Relaxed structures: NbNi2Sn

In NbNi2Sn, every Nb atom was replaced by Ti, V or Ta. Each began in the structure of NbNi2Sn, and the atoms and the lattice relaxed within its symmetry.

NbNi2Sn (Fm-3m), relaxed in rMS-RPBEl (VASP):
{"group": "Fm-3m", "cell": {"a": 6.15}, "sites": [["Nb", "4a", 0, 0, 0], ["Ni", "8c", 0.25, 0.25, 0.25], ["Sn", "4b", 0, 0, 0.5]]}

NbNi2Sn (Fm-3m), relaxed in HSE06 (our DFT code):
{"group": "Fm-3m", "cell": {"a": 6.133}, "sites": [["Nb", "4a", 0, 0, 0], ["Ni", "8c", 0.25, 0.25, 0.25], ["Sn", "4b", 0, 0, 0.5]]}

TiNi2Sn (Fm-3m), relaxed in rMS-RPBEl (VASP):
{"group": "Fm-3m", "cell": {"a": 6.079}, "sites": [["Ni", "8c", 0.25, 0.25, 0.25], ["Sn", "4b", 0, 0, 0.5], ["Ti", "4a", 0, 0, 0]]}

VNi2Sn (Fm-3m), spin-polarized, unstable to distortion according to a learned potential, relaxed in r2SCAN (our DFT code):
{"group": "Fm-3m", "cell": {"a": 6.018}, "sites": [["Ni", "8c", 0.25, 0.25, 0.25], ["Sn", "4b", 0, 0, 0.5], ["V", "4a", 0, 0, 0]]}

VNi2Sn (Fm-3m), spin-polarized, unstable to distortion according to a learned potential, relaxed in LDA (VASP):
{"group": "Fm-3m", "cell": {"a": 5.907}, "sites": [["Ni", "8c", 0.25, 0.25, 0.25], ["Sn", "4b", 0, 0, 0.5], ["V", "4a", 0, 0, 0]]}

VNi2Sn (Fm-3m), spin-polarized, unstable to distortion according to a learned potential, relaxed in rMS-RPBEl (VASP):
{"group": "Fm-3m", "cell": {"a": 6.026}, "sites": [["Ni", "8c", 0.25, 0.25, 0.25], ["Sn", "4b", 0, 0, 0.5], ["V", "4a", 0, 0, 0]]}

VNi2Sn (Fm-3m), spin-polarized, unstable to distortion according to a learned potential, relaxed in HSE06 (our DFT code):
{"group": "Fm-3m", "cell": {"a": 6.063}, "sites": [["Ni", "8c", 0.25, 0.25, 0.25], ["Sn", "4b", 0, 0, 0.5], ["V", "4a", 0, 0, 0]]}

TaNi2Sn (Fm-3m), relaxed in PBEsol (our DFT code):
{"group": "Fm-3m", "cell": {"a": 6.113}, "sites": [["Ni", "8c", 0.25, 0.25, 0.25], ["Sn", "4b", 0, 0, 0.5], ["Ta", "4a", 0, 0, 0]]}

TaNi2Sn (Fm-3m), relaxed in LDA (VASP):
{"group": "Fm-3m", "cell": {"a": 6.066}, "sites": [["Ni", "8c", 0.25, 0.25, 0.25], ["Sn", "4b", 0, 0, 0.5], ["Ta", "4a", 0, 0, 0]]}

TaNi2Sn (Fm-3m), relaxed in rMS-RPBEl (VASP):
{"group": "Fm-3m", "cell": {"a": 6.138}, "sites": [["Ni", "8c", 0.25, 0.25, 0.25], ["Sn", "4b", 0, 0, 0.5], ["Ta", "4a", 0, 0, 0]]}

TaNi2Sn (Fm-3m), relaxed in HSE06 (our DFT code):
{"group": "Fm-3m", "cell": {"a": 6.128}, "sites": [["Ni", "8c", 0.25, 0.25, 0.25], ["Sn", "4b", 0, 0, 0.5], ["Ta", "4a", 0, 0, 0]]}

VNi2Sn (Fm-3m), held on the lattice of NbNi2Sn, spin-polarized, relaxed in r2SCAN (our DFT code):
{"group": "Fm-3m", "cell": {"a": 6.149}, "sites": [["Ni", "8c", 0.25, 0.25, 0.25], ["Sn", "4b", 0, 0, 0.5], ["V", "4a", 0, 0, 0]]}

VNi2Sn (Fm-3m), held on the lattice of NbNi2Sn, spin-polarized, relaxed in PBEsol (our DFT code):
{"group": "Fm-3m", "cell": {"a": 6.119}, "sites": [["Ni", "8c", 0.25, 0.25, 0.25], ["Sn", "4b", 0, 0, 0.5], ["V", "4a", 0, 0, 0]]}

VNi2Sn (Fm-3m), held on the lattice of NbNi2Sn, spin-polarized, relaxed in LDA (VASP):
{"group": "Fm-3m", "cell": {"a": 6.069}, "sites": [["Ni", "8c", 0.25, 0.25, 0.25], ["Sn", "4b", 0, 0, 0.5], ["V", "4a", 0, 0, 0]]}

VNi2Sn (Fm-3m), held on the lattice of NbNi2Sn, spin-polarized, relaxed in rMS-RPBEl (VASP):
{"group": "Fm-3m", "cell": {"a": 6.15}, "sites": [["Ni", "8c", 0.25, 0.25, 0.25], ["Sn", "4b", 0, 0, 0.5], ["V", "4a", 0, 0, 0]]}

VNi2Sn (Fm-3m), held on the lattice of NbNi2Sn, spin-polarized, relaxed in HSE06 (our DFT code):
{"group": "Fm-3m", "cell": {"a": 6.133}, "sites": [["Ni", "8c", 0.25, 0.25, 0.25], ["Sn", "4b", 0, 0, 0.5], ["V", "4a", 0, 0, 0]]}
